Relaxed structures: LiMgZrAu

In LiMgZrAu, every Mg atom was replaced by Be, Ca or Sr. Each began in the structure of LiMgZrAu, and the atoms and the lattice relaxed within its symmetry.

LiMgZrAu (F-43m), relaxed in PBEsol (Quantum ESPRESSO):
{"group": "F-43m", "cell": {"a": 6.538}, "sites": [["Au", "4b", 0, 0, 0.5], ["Li", "4a", 0, 0, 0], ["Mg", "4c", 0.25, 0.25, 0.25], ["Zr", "4d", 0.25, 0.25, 0.75]]}

LiMgZrAu (F-43m), relaxed in SCAN+rVV10 (VASP):
{"group": "F-43m", "cell": {"a": 6.525}, "sites": [["Au", "4b", 0, 0, 0.5], ["Li", "4a", 0, 0, 0], ["Mg", "4c", 0.25, 0.25, 0.25], ["Zr", "4d", 0.25, 0.25, 0.75]]}

LiBeZrAu (F-43m), relaxed in PBEsol (Quantum ESPRESSO):
{"group": "F-43m", "cell": {"a": 6.211}, "sites": [["Au", "4b", 0, 0, 0.5], ["Be", "4c", 0.25, 0.25, 0.25], ["Li", "4a", 0, 0, 0], ["Zr", "4d", 0.25, 0.25, 0.75]]}

LiBeZrAu (F-43m), relaxed in SCAN+rVV10 (VASP):
{"group": "F-43m", "cell": {"a": 6.21}, "sites": [["Au", "4b", 0, 0, 0.5], ["Be", "4c", 0.25, 0.25, 0.25], ["Li", "4a", 0, 0, 0], ["Zr", "4d", 0.25, 0.25, 0.75]]}

LiCaZrAu (F-43m), relaxed in PBEsol (Quantum ESPRESSO):
{"group": "F-43m", "cell": {"a": 6.92}, "sites": [["Au", "4b", 0, 0, 0.5], ["Ca", "4c", 0.25, 0.25, 0.25], ["Li", "4a", 0, 0, 0], ["Zr", "4d", 0.25, 0.25, 0.75]]}

LiCaZrAu (F-43m), relaxed in SCAN+rVV10 (VASP):
{"group": "F-43m", "cell": {"a": 6.931}, "sites": [["Au", "4b", 0, 0, 0.5], ["Ca", "4c", 0.25, 0.25, 0.25], ["Li", "4a", 0, 0, 0], ["Zr", "4d", 0.25, 0.25, 0.75]]}

LiSrZrAu (F-43m), unstable to distortion according to a learned potential, relaxed in PBEsol (Quantum ESPRESSO):
{"group": "F-43m", "cell": {"a": 7.141}, "sites": [["Au", "4b", 0, 0, 0.5], ["Li", "4a", 0, 0, 0], ["Sr", "4c", 0.25, 0.25, 0.25], ["Zr", "4d", 0.25, 0.25, 0.75]]}

LiSrZrAu (F-43m), unstable to distortion according to a learned potential, relaxed in SCAN+rVV10 (VASP):
{"group": "F-43m", "cell": {"a": 7.159}, "sites": [["Au", "4b", 0, 0, 0.5], ["Li", "4a", 0, 0, 0], ["Sr", "4c", 0.25, 0.25, 0.25], ["Zr", "4d", 0.25, 0.25, 0.75]]}
